Orthorhombic Ag2Ga2Se3S from first principles

Ag2Ga2Se3S was built from InGaSe2 (I4/mcm) by replacing 25% of the Se by S in an ordered pattern, then replacing In by Ag.

How was it computed?
VASP relaxed the cell in r2SCAN, with PBE PAW potentials (S, Ga_d, Se, Ag), a 520 eV cutoff, Gaussian smearing of 0.1 eV. That geometry also served for the hybrid HSE06 (VASP). A copy was also relaxed with PBEsol (VASP).

Computing times, on virtual CPUs of a shared Intel Xeon server
Method | k-points | One run
r2SCAN (VASP) | 8×8×8 | 4 min on 8 CPUs
PBEsol (VASP) | 8×8×8 | 2.5 min on 4 CPUs
HSE06 (VASP) | 4×4×4 | 30 min on 16 CPUs
One run is the wall time to compute the 8-atom cell from scratch, at fixed geometry with those k-points, plus any analysis of its bands, orbitals and charges, which differs between methods.

A machine-learned potential finds that this structure, once disturbed, distorts and gains at least 146 meV per atom. The formation energy's elemental references include the S8 molecule. The density of states is a broadened average over interpolated bands, and can be 20% or more from the value at the Fermi level itself.

Where are the atoms?
The crystal is orthorhombic (Fmm2). Its primitive cell in extended XYZ format, in Å:
8
Lattice="-3.7953 3.7953 3.078 3.7953 -3.7953 3.078 3.6392 3.6392 -3.078" pbc="T T T"
Ga 3.734 -0.062 1.517
Ga -0.062 3.734 1.561
S 4.94 1.144 0
Se -1.39 2.405 3.078
Se 2.4 1.246 3.078
Se 1.246 2.4 0
Ag 0.025 0.025 4.617
Ag 0.025 0.025 1.539

What does the calculation predict?
Band gap (eV): r2SCAN gives 0.59, HSE06 gives 1.08, PBEsol gives 0.00
Formation energy (eV/atom): r2SCAN gives −0.405, PBEsol gives −0.277
Volume per atom (Å³): r2SCAN gives 21.26, PBEsol gives 20.09
Density of states at E_F (states/eV per atom): PBEsol gives 0.05

In r2SCAN the gap is indirect; the valence edge is mainly Se p and Ag d; the conduction edge is mainly Ag s and Se s.

What is known of its stability?
At 0 K, the machine-learned potential PET-MAD-S 1.6 finds it unstable, with imaginary vibration at the zone centre (down to 58i cm⁻¹).